Relaxed structures: SnO2

In a sheet of SnO2, every Sn atom was replaced by Nb, Hf or Pt. Each began in the structure of SnO2, and the atoms and the in-plane lattice relaxed within its symmetry.

A sheet of SnO2, relaxed in PBEsol (Quantum ESPRESSO):
3
Lattice="1.5998 2.771 0 -3.1997 0 0 0 0 15.0139" pbc="T T F"
O -1.6 0.924 6.5
Sn 0 0 7.507
O 0 1.847 8.514

A sheet of SnO2, relaxed in LDA (VASP):
3
Lattice="1.5907 2.7552 0 -3.1814 0 0 0 0 15.0139" pbc="T T F"
O -1.591 0.918 6.512
Sn 0 0 7.507
O 0 1.837 8.502

A sheet of SnO2, relaxed in optB88-vdW (CP2K):
3
Lattice="1.6313 2.8255 0 -3.2626 0 0 0 0 15.0139" pbc="T T F"
O -1.631 0.942 6.502
Sn 0 0 7.507
O 0 1.884 8.512

A sheet of NbO2, unstable to distortion according to a learned potential, relaxed in PBEsol (Quantum ESPRESSO):
3
Lattice="1.5133 2.6211 0 -3.0266 0 0 0 0 14.9984" pbc="T T F"
O -1.513 0.874 6.406
Nb 0 0 7.499
O 0 1.747 8.593

A sheet of NbO2, unstable to distortion according to a learned potential, relaxed in LDA (VASP):
3
Lattice="1.5189 2.6308 0 -3.0378 0 0 0 0 14.9984" pbc="T T F"
O -1.519 0.877 6.4
Nb 0 0 7.499
O 0 1.754 8.599

A sheet of NbO2, unstable to distortion according to a learned potential, relaxed in optB88-vdW (CP2K):
3
Lattice="1.5434 2.6732 0 -3.0868 0 0 0 0 14.9984" pbc="T T F"
O -1.543 0.891 6.417
Nb 0 0 7.499
O 0 1.782 8.581

A sheet of HfO2, relaxed in LDA (VASP):
3
Lattice="1.595 2.7626 0 -3.19 0 0 0 0 15.0272" pbc="T T F"
O -1.595 0.921 6.564
Hf 0 0 7.514
O 0 1.842 8.464

A sheet of HfO2, relaxed in optB88-vdW (CP2K):
3
Lattice="1.6117 2.7915 0 -3.2234 0 0 0 0 15.0272" pbc="T T F"
O -1.612 0.931 6.558
Hf 0 0 7.514
O 0 1.861 8.469

A sheet of PtO2, relaxed in PBEsol (Quantum ESPRESSO):
3
Lattice="1.5563 2.6956 0 -3.1127 0 0 0 0 14.9457" pbc="T T F"
O -1.556 0.899 6.543
Pt 0 0 7.473
O 0 1.797 8.403

A sheet of PtO2, relaxed in LDA (VASP):
3
Lattice="1.5534 2.6905 0 -3.1068 0 0 0 0 14.9457" pbc="T T F"
O -1.553 0.897 6.552
Pt 0 0 7.473
O 0 1.794 8.394

A sheet of PtO2, relaxed in optB88-vdW (CP2K):
3
Lattice="1.5749 2.7278 0 -3.1498 0 0 0 0 14.9457" pbc="T T F"
O -1.575 0.909 6.511
Pt 0 0 7.473
O 0 1.819 8.435

A sheet of PtO2, held on the lattice of SnO2, relaxed in PBEsol (Quantum ESPRESSO):
3
Lattice="1.5999 2.771 0 -3.1997 0 0 0 0 15.0139" pbc="T T F"
O -1.6 0.924 6.632
Pt 0 0 7.507
O 0 1.847 8.382

A sheet of PtO2, held on the lattice of SnO2, relaxed in LDA (VASP):
3
Lattice="1.5907 2.7552 0 -3.1814 0 0 0 0 15.0139" pbc="T T F"
O -1.591 0.918 6.636
Pt 0 0 7.507
O 0 1.837 8.378

A sheet of PtO2, held on the lattice of SnO2, relaxed in optB88-vdW (CP2K):
3
Lattice="1.631 2.825 0 -3.2621 0 0 0 0 15.0139" pbc="T T F"
O -1.631 0.942 6.611
Pt 0 0 7.507
O 0 1.883 8.403
